Relaxed structures: In2GaAl3N6

In In2GaAl3N6, a fraction x of the Ga atoms was replaced by Y. Every composition used one cell of 24 atoms with 2 of these sites, and the atoms and the lattice relaxed.

In2YAl3N6 (Cm), relaxed in PBEsol:
{"group": "Cm", "cell": {"a": 12.468, "b": 3.339, "c": 7.823, "beta": 104.8}, "sites": [["Al", "2a", 0.0517, 0.5, 0.113], ["Al", "2a", 0.1028, 0.5, 0.7255], ["Al", "2a", 0.4525, 0.5, 0.3893], ["In", "2a", 0.2738, 0, 0.0553], ["In", "2a", 0.3979, 0.5, 0.7774], ["N", "2a", 0.0815, 0, 0.5887], ["N", "2a", 0.1313, 0, 0.1702], ["N", "2a", 0.2502, 0.5, 0.8764], ["N", "2a", 0.3352, 0.5, 0.4969], ["N", "2a", 0.4412, 0, 0.2481], ["N", "2a", 0.4999, 0, 0.8668], ["Y", "2a", 0.2221, 0, 0.4526]]}
